Relaxed structures: MnFe2CoNi8

One point defect at a time was put into MnFe2CoNi8: Fe vacancy; Ni vacancy (site 1 of 3). The perfect cell has 48 atoms. Its lattice was held, and the atoms relaxed.

MnFe2CoNi8 (P4/mmm), spin-polarized, relaxed in r2SCAN:
{"group": "P4/mmm", "cell": {"a": 3.521, "c": 10.617}, "sites": [["Co", "1c", 0.5, 0.5, 0], ["Fe", "2g", 0, 0, 0.3336], ["Mn", "1a", 0, 0, 0], ["Ni", "2e", 0, 0.5, 0.5], ["Ni", "2h", 0.5, 0.5, 0.3363], ["Ni", "4i", 0, 0.5, 0.1725]]}

MnFe2CoNi8 (P4/mmm), spin-polarized, relaxed in PBEsol:
{"group": "P4/mmm", "cell": {"a": 3.478, "c": 10.563}, "sites": [["Co", "1c", 0.5, 0.5, 0], ["Fe", "2g", 0, 0, 0.3332], ["Mn", "1a", 0, 0, 0], ["Ni", "2e", 0, 0.5, 0.5], ["Ni", "2h", 0.5, 0.5, 0.3356], ["Ni", "4i", 0, 0.5, 0.1693]]}

A neutral Fe vacancy in MnFe2CoNi8 (P4/mmm), 48-atom cell, spin-polarized, relaxed in r2SCAN:
{"group": "I4mm", "cell": {"a": 7.042, "c": 21.234}, "sites": [["Co", "8c", 0.2492, 0.2492, 0.4996], ["Fe", "2a", 0, 0, 0.1674], ["Fe", "2a", 0, 0, 0.6669], ["Fe", "2a", 0, 0, 0.833], ["Fe", "4b", 0, 0.5, 0.1684], ["Fe", "4b", 0, 0.5, 0.3334], ["Mn", "2a", 0, 0, 0.4998], ["Mn", "2a", 0, 0, 0], ["Mn", "4b", 0, 0.5, 0.4982], ["Ni", "8c", 0.2482, 0.2482, 0.332], ["Ni", "8c", 0.2496, 0.2496, 0.1684], ["Ni", "8d", 0, 0.2453, 0.4123], ["Ni", "8d", 0, 0.2474, 0.2512], ["Ni", "8d", 0, 0.2498, 0.9135], ["Ni", "8d", 0, 0.2501, 0.7503], ["Ni", "8d", 0, 0.2506, 0.0862], ["Ni", "8d", 0, 0.2507, 0.5864]]}

A neutral Fe vacancy in MnFe2CoNi8 (P4/mmm), 48-atom cell, spin-polarized, relaxed in PBEsol:
{"group": "I4mm", "cell": {"a": 6.956, "c": 21.126}, "sites": [["Co", "8c", 0.2496, 0.2496, 0.4997], ["Fe", "2a", 0, 0, 0.1671], ["Fe", "2a", 0, 0, 0.6666], ["Fe", "2a", 0, 0, 0.8333], ["Fe", "4b", 0, 0.5, 0.1683], ["Fe", "4b", 0, 0.5, 0.3335], ["Mn", "2a", 0, 0, 0.4996], ["Mn", "2a", 0, 0, 0.9999], ["Mn", "4b", 0, 0.5, 0.4983], ["Ni", "8c", 0.2474, 0.2474, 0.3324], ["Ni", "8c", 0.2499, 0.2499, 0.168], ["Ni", "8d", 0, 0.2474, 0.4146], ["Ni", "8d", 0, 0.2479, 0.2508], ["Ni", "8d", 0, 0.25, 0.7504], ["Ni", "8d", 0, 0.25, 0.9151], ["Ni", "8d", 0, 0.2503, 0.0844], ["Ni", "8d", 0, 0.2506, 0.5845]]}

A neutral Ni vacancy (site 1 of 3) in MnFe2CoNi8 (P4/mmm), 48-atom cell, spin-polarized, relaxed in r2SCAN:
{"group": "Imm2", "cell": {"a": 7.042, "b": 7.042, "c": 21.234}, "sites": [["Co", "4d", 0, 0.2491, 0.7475], ["Co", "4d", 0, 0.2497, 0.2502], ["Fe", "4c", 0.2429, 0, 0.586], ["Fe", "4c", 0.2485, 0, 0.0831], ["Fe", "4c", 0.2496, 0, 0.4169], ["Fe", "4c", 0.25, 0.5, 0.4168], ["Mn", "4c", 0.2426, 0.5, 0.7504], ["Mn", "4c", 0.2432, 0, 0.7478], ["Ni", "2a", 0, 0, 0.0001], ["Ni", "2a", 0, 0, 0.1658], ["Ni", "2a", 0, 0, 0.3348], ["Ni", "2a", 0, 0, 0.5007], ["Ni", "2a", 0, 0, 0.8351], ["Ni", "2b", 0, 0.5, 0.0007], ["Ni", "2b", 0, 0.5, 0.1649], ["Ni", "2b", 0, 0.5, 0.3341], ["Ni", "2b", 0, 0.5, 0.4998], ["Ni", "2b", 0, 0.5, 0.6622], ["Ni", "2b", 0, 0.5, 0.8371], ["Ni", "4d", 0, 0.2495, 0.9181], ["Ni", "4d", 0, 0.2498, 0.5825], ["Ni", "4d", 0, 0.2502, 0.4175], ["Ni", "4d", 0, 0.2515, 0.0824], ["Ni", "8e", 0.2482, 0.2491, 0.8349], ["Ni", "8e", 0.2498, 0.2491, 0.5004], ["Ni", "8e", 0.25, 0.2524, 0.665]]}

A neutral Ni vacancy (site 1 of 3) in MnFe2CoNi8 (P4/mmm), 48-atom cell, spin-polarized, relaxed in PBEsol:
{"group": "Imm2", "cell": {"a": 6.956, "b": 6.956, "c": 21.126}, "sites": [["Co", "4d", 0, 0.2482, 0.7489], ["Co", "4d", 0, 0.2483, 0.2498], ["Fe", "4c", 0.2433, 0.5, 0.5859], ["Fe", "4c", 0.2494, 0, 0.9166], ["Fe", "4c", 0.2495, 0.5, 0.0834], ["Fe", "4c", 0.2497, 0, 0.4166], ["Mn", "4c", 0.2432, 0.5, 0.7476], ["Mn", "4c", 0.2482, 0.5, 0.2501], ["Ni", "2a", 0, 0, 0.0009], ["Ni", "2a", 0, 0, 0.1655], ["Ni", "2a", 0, 0, 0.3339], ["Ni", "2a", 0, 0, 0.5001], ["Ni", "2a", 0, 0, 0.665], ["Ni", "2a", 0, 0, 0.8342], ["Ni", "2b", 0, 0.5, 0.0001], ["Ni", "2b", 0, 0.5, 0.1655], ["Ni", "2b", 0, 0.5, 0.3346], ["Ni", "2b", 0, 0.5, 0.5007], ["Ni", "2b", 0, 0.5, 0.8339], ["Ni", "4d", 0, 0.2486, 0.0825], ["Ni", "4d", 0, 0.2502, 0.9178], ["Ni", "4d", 0, 0.2502, 0.4178], ["Ni", "4d", 0, 0.2508, 0.5829], ["Ni", "8e", 0.2485, 0.2495, 0.6655], ["Ni", "8e", 0.2499, 0.2508, 0.5004], ["Ni", "8e", 0.25, 0.2492, 0.3342]]}
